Relaxed structures: BeCd3Te4

In BeCd3Te4, a fraction x of the Cd atoms was replaced by Mg. Every composition used one cell of 8 atoms with 3 of these sites, and the atoms and the lattice relaxed.

BeCd3Te4 (Cm), relaxed in r2SCAN (our DFT code):
{"group": "Cm", "cell": {"a": 14.859, "b": 4.448, "c": 7.785, "beta": 99.38}, "sites": [["Be", "2a", 0.0003, 0, 0.9971], ["Cd", "2a", 0.0009, 0.5, 0.4975], ["Cd", "2a", 0.243, 0.5, 0.2369], ["Cd", "2a", 0.2529, 0, 0.7627], ["Te", "2a", 0.0508, 0.5, 0.1553], ["Te", "2a", 0.0604, 0, 0.7176], ["Te", "2a", 0.3081, 0, 0.4366], ["Te", "2a", 0.3336, 0.5, 0.9462]]}

BeCd3Te4 (Cm), relaxed in PBEsol (our DFT code):
{"group": "Cm", "cell": {"a": 14.708, "b": 4.403, "c": 7.699, "beta": 99.42}, "sites": [["Be", "2a", 0.0009, 0, 0.9985], ["Cd", "2a", 0.001, 0.5, 0.4976], ["Cd", "2a", 0.2428, 0.5, 0.2364], ["Cd", "2a", 0.2527, 0, 0.7626], ["Te", "2a", 0.0505, 0.5, 0.1549], ["Te", "2a", 0.0602, 0, 0.7178], ["Te", "2a", 0.3081, 0, 0.4363], ["Te", "2a", 0.3338, 0.5, 0.946]]}

BeCd3Te4 (Cm), relaxed in AM05 (VASP):
{"group": "Cm", "cell": {"a": 14.776, "b": 4.428, "c": 7.738, "beta": 99.44}, "sites": [["Be", "2a", 0.0008, 0, 0.9981], ["Cd", "2a", 0.0007, 0.5, 0.4979], ["Cd", "2a", 0.243, 0.5, 0.2368], ["Cd", "2a", 0.253, 0, 0.7625], ["Te", "2a", 0.0506, 0.5, 0.1551], ["Te", "2a", 0.0603, 0, 0.7176], ["Te", "2a", 0.308, 0, 0.4361], ["Te", "2a", 0.3335, 0.5, 0.9459]]}

BeCd3Te4 (Cm), relaxed in r2SCAN-L (VASP):
{"group": "Cm", "cell": {"a": 14.894, "b": 4.449, "c": 7.802, "beta": 99.31}, "sites": [["Be", "2a", 0.0003, 0, 0.997], ["Cd", "2a", 0.0012, 0.5, 0.4972], ["Cd", "2a", 0.2425, 0.5, 0.2365], ["Cd", "2a", 0.2529, 0, 0.7632], ["Te", "2a", 0.0503, 0.5, 0.1538], ["Te", "2a", 0.0603, 0, 0.7189], ["Te", "2a", 0.3081, 0, 0.4368], ["Te", "2a", 0.3344, 0.5, 0.9467]]}

BeMgCd2Te4 (Cm), relaxed in AM05 (VASP):
{"group": "Cm", "cell": {"a": 14.698, "b": 4.412, "c": 7.765, "beta": 99.4}, "sites": [["Be", "2a", 0.001, 0, 0.9979], ["Cd", "2a", 0.2431, 0.5, 0.2371], ["Cd", "2a", 0.2525, 0, 0.7601], ["Mg", "2a", 0.0018, 0.5, 0.4999], ["Te", "2a", 0.0498, 0.5, 0.1569], ["Te", "2a", 0.0589, 0, 0.716], ["Te", "2a", 0.3102, 0, 0.4366], ["Te", "2a", 0.3327, 0.5, 0.9456]]}

BeMgCd2Te4 (Cm), relaxed in r2SCAN-L (VASP):
{"group": "Cm", "cell": {"a": 14.832, "b": 4.425, "c": 7.76, "beta": 99.43}, "sites": [["Be", "2a", 0.001, 0, 0.997], ["Cd", "2a", 0.2426, 0.5, 0.237], ["Cd", "2a", 0.2517, 0, 0.7608], ["Mg", "2a", 0.0006, 0.5, 0.4996], ["Te", "2a", 0.0498, 0.5, 0.1591], ["Te", "2a", 0.0581, 0, 0.7127], ["Te", "2a", 0.3121, 0, 0.4375], ["Te", "2a", 0.3341, 0.5, 0.9461]]}

BeMg2CdTe4 (Cm), relaxed in PBEsol (our DFT code) (doubtful: two programs disagree under PBEsol):
{"group": "Cm", "cell": {"a": 14.657, "b": 4.366, "c": 7.699, "beta": 99.26}, "sites": [["Be", "2a", 0.0009, 0, 0.9987], ["Cd", "2a", 0.2434, 0.5, 0.2347], ["Mg", "2a", 0.0008, 0.5, 0.4998], ["Mg", "2a", 0.2523, 0, 0.7612], ["Te", "2a", 0.0502, 0.5, 0.1575], ["Te", "2a", 0.0603, 0, 0.7172], ["Te", "2a", 0.3093, 0, 0.4395], ["Te", "2a", 0.3329, 0.5, 0.9414]]}

BeMg2CdTe4 (Cm), relaxed in r2SCAN-L (VASP):
{"group": "Cm", "cell": {"a": 14.754, "b": 4.395, "c": 7.715, "beta": 99.42}, "sites": [["Be", "2a", 0.0001, 0, 0.9961], ["Cd", "2a", 0.2437, 0.5, 0.2363], ["Mg", "2a", 0.0005, 0.5, 0.5001], ["Mg", "2a", 0.2521, 0, 0.7617], ["Te", "2a", 0.0494, 0.5, 0.1593], ["Te", "2a", 0.0614, 0, 0.7141], ["Te", "2a", 0.3111, 0, 0.444], ["Te", "2a", 0.3318, 0.5, 0.9383]]}

BeMg3Te4 (Cm), relaxed in AM05 (VASP):
{"group": "Cm", "cell": {"a": 14.705, "b": 4.374, "c": 7.713, "beta": 99.35}, "sites": [["Be", "2a", 0.0006, 0, 0.9982], ["Mg", "2a", 0.2443, 0.5, 0.237], ["Mg", "2a", 0.253, 0, 0.7604], ["Mg", "2a", 0.4998, 0, 0.4989], ["Te", "2a", 0.0517, 0.5, 0.158], ["Te", "2a", 0.0605, 0, 0.7162], ["Te", "2a", 0.308, 0, 0.4363], ["Te", "2a", 0.3321, 0.5, 0.9451]]}

BeMg3Te4 (Cm), relaxed in r2SCAN-L (VASP):
{"group": "Cm", "cell": {"a": 14.665, "b": 4.374, "c": 7.677, "beta": 99.48}, "sites": [["Be", "2a", 0.0004, 0, 0.9978], ["Mg", "2a", 0.2443, 0.5, 0.2376], ["Mg", "2a", 0.2535, 0, 0.7601], ["Mg", "2a", 0.4995, 0, 0.4994], ["Te", "2a", 0.0525, 0.5, 0.1607], ["Te", "2a", 0.0611, 0, 0.7139], ["Te", "2a", 0.308, 0, 0.4359], ["Te", "2a", 0.3308, 0.5, 0.9446]]}
